Li3AgSc4Se8 (P-3m1)

Li3AgSc4Se8 was derived from LiLuTe2 (P-3m1) by replacing 25% of the Li by Ag in an ordered pattern, then replacing Te by Se, then replacing Lu by Sc.

How was it computed?
Structure relaxed by PBEsol in the program GPAW. Also run on that structure: the hybrid HSE06 (VASP). Relaxed separately: the machine-learned potential PET-OMAD-S and mBEEF (VASP).

Computing times, on virtual CPUs of a shared AMD EPYC server
Method | k-points | One run
PBEsol (GPAW) | 4×4×4 | 19 min on 2 CPUs
mBEEF (VASP) | 4×4×4 | not given
HSE06 (VASP) | 2×2×2 | not given
HSE12s (VASP) | 2×2×2 | not given
PET-OMAD-S | n/a | under 1 s on 1 CPU
One run is the wall time to compute the 16-atom cell from scratch, at fixed geometry with those k-points, plus any analysis of its bands, orbitals and charges, which differs between methods.

mBEEF is a meta-GGA that was fitted to molecules, solids and adsorption together. mBEEF typically makes a semiconductor's gap 0.5 eV too narrow.

Where are the atoms?
The crystal is trigonal, P-3m1 (No. 164), with a = 7.593 Å, c = 6.474 Å. Its sites are Ag 1a (0, 0, 0); Li 3e (0, 1/2, 0); Se 6i (0.1685, 0.3369, 0.260), 2d (2/3, 1/3, 0.256); Sc 1b (0, 0, 1/2), 3f (0, 1/2, 1/2). Li has 6 Se at 2.75 Å.

What does the calculation predict?
Property | PBEsol | HSE06 | PET-OMAD-S | mBEEF
Band gap (eV) | 0.56 | 1.55 | n/a | 1.28
Formation energy (eV/atom) | −1.487 | n/a | −1.484 | −1.592
Volume per atom (Å³) | 20.20 | n/a | 20.21 | 21.12
Bulk modulus (GPa) | 56 | n/a | 52 | n/a
Harmonic-mean electron mass (m_e) | 0.397 | n/a | n/a | 0.598
Harmonic-mean hole mass (m_e) | 0.28 | n/a | n/a | 0.38
Shear modulus (GPa) | 32 | n/a | 28 | n/a
Debye temperature from elasticity (K) | 314 | n/a | 292 | n/a

In PBEsol the gap is direct; the valence edge is mainly Se p and Ag d; the conduction edge is mainly Sc d.

What is known of its stability?
At 0 K, PET-OMAD-S finds no imaginary vibration in a supercell of 32 atoms.